Crystal record: Rb3K2AgO2Te (P-4m2)

Rb3K2AgO2Te was built from Rb5AgO2Te (P4/mmm) by replacing 40% of the Rb by K in an ordered pattern.

Method
We optimised the atoms and lattice with plane-wave r2SCAN in our DFT code, keeping the symmetry. For comparison we relaxed it with the hybrid HSE06 (VASP) and PBEsol (our DFT code).

Computing times, on virtual CPUs of a shared AMD EPYC server
Method | k-points | One run
r2SCAN (our DFT code) | 5×5×3 | 42 s on 1 CPU
PBEsol (our DFT code) | 5×5×3 | 25 s on 1 CPU
r2SCAN (our DFT code, second run) | 5×5×3 | 23 s on 1 CPU
DD-r2SCANH (our DFT code) | 3×3×2 | 1.7 min on 1 CPU
HSE06 (VASP) | 3×3×2 | not given
One run is the wall time to compute the 9-atom cell from scratch, at fixed geometry with those k-points, plus any analysis of its bands, orbitals and charges, which differs between methods. One run of DD-r2SCANH (our DFT code) leaves out the run for its permittivity. Semilocal runs correct the energies, forces and stresses of HSE06 (VASP) for a coarse k-mesh, and a single run's time leaves them out.

Spin-orbit coupling is left out of the properties listed below, though the crystal holds Te. The HSE06 k-mesh is coarse, which can put its gap about 0.05 eV off.

Structure
data_Rb3K2AgO2Te
_symmetry_space_group_name_H-M 'P-4m2'
_symmetry_Int_Tables_number 115
_cell_length_a 5.526
_cell_length_b 5.526
_cell_length_c 9.588
_cell_angle_alpha 90
_cell_angle_beta 90
_cell_angle_gamma 90
loop_
_atom_site_label
_atom_site_fract_x
_atom_site_fract_y
_atom_site_fract_z
O1 0 0 0.2904
Rb1 0 0 0
K1 0 0.5 0.2565
Rb2 0.5 0 0.2618
Ag1 0 0 0.5
Te1 0.5 0.5 0

Properties
Property | Method and value
Band gap (eV) | r2SCAN gives 1.66, HSE06 gives 2.51, PBEsol gives 1.40
Formation energy (eV/atom) | r2SCAN gives −1.121, HSE06 gives −1.006, PBEsol gives −0.991
Volume per atom (Å³) | r2SCAN gives 32.54, HSE06 gives 32.96, PBEsol gives 31.69
Mean static permittivity | r2SCAN gives 7.2, PBEsol gives 8.0
Bulk modulus (GPa) | PBEsol gives 23
Harmonic-mean electron mass (m_e) | HSE06 gives 0.560, PBEsol gives 0.516

In r2SCAN the gap is nearly direct; the valence edge is mainly O p; the conduction edge is mainly Rb s and K s. The hybrid DD-r2SCANH in our DFT code disagrees on the band gap, giving 3.77 eV.

Stability
At 0 K, r2SCAN finds no imaginary vibration at the zone centre. Its r2SCAN energy of mixing from Rb5AgO2Te and K5AgO2Te in the P4/mmm structure is +7 meV/atom.